Relaxed structures: AlB6N7

In AlB6N7, every Al atom was replaced by Sc, In or Sb. Each began in the structure of AlB6N7, and the atoms and the lattice relaxed within its symmetry.

ScB6N7 (Fmm2), unstable to distortion according to a learned potential, relaxed in PBE+D3(BJ) (VASP):
{"group": "Fmm2", "cell": {"a": 6.12, "b": 18.967, "c": 4.479}, "sites": [["B", "8c", 0, 0.0814, 0.2058], ["B", "8c", 0, 0.1548, 0.7216], ["B", "8c", 0, 0.2142, 0.2214], ["N", "4a", 0, 0, 0.2813], ["N", "8c", 0, 0.0937, 0.8989], ["N", "8c", 0, 0.1472, 0.3922], ["N", "8c", 0, 0.2202, 0.89], ["Sc", "4a", 0, 0, 0.726]]}

SbB6N7 (Fmm2), unstable to distortion according to a learned potential, relaxed in PBE+D3(BJ) (VASP):
{"group": "Fmm2", "cell": {"a": 6.499, "b": 19.274, "c": 4.496}, "sites": [["B", "8c", 0, 0.0837, 0.2073], ["B", "8c", 0, 0.157, 0.7224], ["B", "8c", 0, 0.2144, 0.2232], ["N", "4a", 0, 0, 0.2547], ["N", "8c", 0, 0.098, 0.9029], ["N", "8c", 0, 0.1482, 0.3942], ["N", "8c", 0, 0.2212, 0.8924], ["Sb", "4a", 0, 0, 0.7275]]}

ScB6N7 (Fmm2), held on the lattice of AlB6N7, relaxed in r2SCAN+D3(BJ) (VASP):
{"group": "Fmm2", "cell": {"a": 6.466, "b": 18.253, "c": 4.447}, "sites": [["B", "8c", 0, 0.0798, 0.2058], ["B", "8c", 0, 0.1546, 0.7207], ["B", "8c", 0, 0.2134, 0.2212], ["N", "4a", 0, 0, 0.2805], ["N", "8c", 0, 0.0933, 0.901], ["N", "8c", 0, 0.1458, 0.3938], ["N", "8c", 0, 0.2205, 0.8915], ["Sc", "4a", 0, 0, 0.7184]]}

ScB6N7 (Fmm2), held on the lattice of AlB6N7, relaxed in PBE+D3(BJ) (VASP):
{"group": "Fmm2", "cell": {"a": 6.459, "b": 18.31, "c": 4.461}, "sites": [["B", "8c", 0, 0.0797, 0.2062], ["B", "8c", 0, 0.1546, 0.7204], ["B", "8c", 0, 0.2134, 0.221], ["N", "4a", 0, 0, 0.2814], ["N", "8c", 0, 0.0932, 0.9011], ["N", "8c", 0, 0.1458, 0.3936], ["N", "8c", 0, 0.2205, 0.8915], ["Sc", "4a", 0, 0, 0.7181]]}
